Ca2Ni6Cu3Ag (Imm2)

Ca2Ni6Cu3Ag was derived from CaNi3Cu2 (P6/mmm) by replacing 25% of the Cu by Ag in an ordered pattern.

The geometry is from r2SCAN (VASP, 500 eV cutoff) under symmetry constraints. Values from the machine-learned potential PET-OMat-S follow a separate relaxation.

Computing times, on virtual CPUs of a shared Intel Xeon server
Method | k-points | One run
r2SCAN (VASP) | 7×7×7 | 2.6 min on 16 CPUs
PET-OMat-S | n/a | under 1 s on 1 CPU
One run is the wall time to compute the 12-atom cell from scratch, at fixed geometry with those k-points, plus any analysis of its bands, orbitals and charges, which differs between methods.

The properties listed below are for a state with no moment on Ni. The density of states is a broadened average over interpolated bands, and can be 20% or more from the value at the Fermi level itself.

Formation energy (eV/atom): r2SCAN gives −0.049, PET-OMat-S gives −0.090
Volume per atom (Å³): r2SCAN gives 14.35, PET-OMat-S gives 14.67
Bulk modulus (GPa): PET-OMat-S gives 111
Density of states within 0.4 eV of E_F (states/eV per atom): r2SCAN gives 0.94

It has no band gap in r2SCAN, and the states at the Fermi level are mainly Ni d.

At 0 K, PET-OMat-S finds no imaginary vibration in a supercell of 24 atoms. Its r2SCAN energy of mixing from CaNi3Cu2 and CaNi3Ag2 in the P6/mmm structure is +10 meV/atom.

{"space_group": "Imm2 (No. 44)", "abc_angstrom": [4.956, 8.091, 8.589], "angles": [90, 90, 90], "sites": [["Ca", "2a", 0, 0, 0.0055], ["Ca", "2b", 0.5, 0, 0.4946], ["Ni", "8e", 0.2541, 0.2417, 0.2487], ["Ni", "4d", 0, 0.2416, 0.5028], ["Ag", "2b", 0, 0.5, 0.3321], ["Cu", "2a", 0, 0, 0.3344], ["Cu", "2a", 0, 0, 0.6698], ["Cu", "2b", 0.5, 0, 0.1632]]}